Relaxed structures: CaPbSe2

In CaPbSe2, every Ca atom was replaced by Mg, Sr or Cd. Each began in the structure of CaPbSe2, and the atoms and the lattice relaxed within its symmetry.

CaPbSe2 (R-3m), relaxed in PBE (GPAW):
{"group": "R-3m", "cell": {"a": 4.303, "c": 21.286}, "sites": [["Ca", "3a", 0, 0, 0], ["Pb", "3b", 0, 0, 0.5], ["Se", "6c", 0, 0, 0.2545]]}

CaPbSe2 (R-3m), relaxed in LDA (SIESTA):
{"group": "R-3m", "cell": {"a": 4.199, "c": 20.857}, "sites": [["Ca", "3a", 0, 0, 0], ["Pb", "3b", 0, 0, 0.5], ["Se", "6c", 0, 0, 0.2554]]}

MgPbSe2 (R-3m), relaxed in LDA (SIESTA):
{"group": "R-3m", "cell": {"a": 4.063, "c": 20.244}, "sites": [["Mg", "3a", 0, 0, 0], ["Pb", "3b", 0, 0, 0.5], ["Se", "6c", 0, 0, 0.2615]]}

SrPbSe2 (R-3m), relaxed in PBE (GPAW):
{"group": "R-3m", "cell": {"a": 4.432, "c": 21.742}, "sites": [["Pb", "3b", 0, 0, 0.5], ["Se", "6c", 0, 0, 0.25], ["Sr", "3a", 0, 0, 0]]}

SrPbSe2 (R-3m), relaxed in LDA (SIESTA):
{"group": "R-3m", "cell": {"a": 4.327, "c": 21.273}, "sites": [["Pb", "3b", 0, 0, 0.5], ["Se", "6c", 0, 0, 0.2507], ["Sr", "3a", 0, 0, 0]]}

SrPbSe2 (R-3m), held on the lattice of CaPbSe2, relaxed in PBEsol (VASP):
{"group": "R-3m", "cell": {"a": 4.233, "c": 20.983}, "sites": [["Pb", "3b", 0, 0, 0.5], ["Se", "6c", 0, 0, 0.2502], ["Sr", "3a", 0, 0, 0]]}

SrPbSe2 (R-3m), held on the lattice of CaPbSe2, relaxed in PBE (GPAW):
{"group": "R-3m", "cell": {"a": 4.303, "c": 21.287}, "sites": [["Pb", "3b", 0, 0, 0.5], ["Se", "6c", 0, 0, 0.2502], ["Sr", "3a", 0, 0, 0]]}

SrPbSe2 (R-3m), held on the lattice of CaPbSe2, relaxed in LDA (SIESTA):
{"group": "R-3m", "cell": {"a": 4.199, "c": 20.858}, "sites": [["Pb", "3b", 0, 0, 0.5], ["Se", "6c", 0, 0, 0.2509], ["Sr", "3a", 0, 0, 0]]}
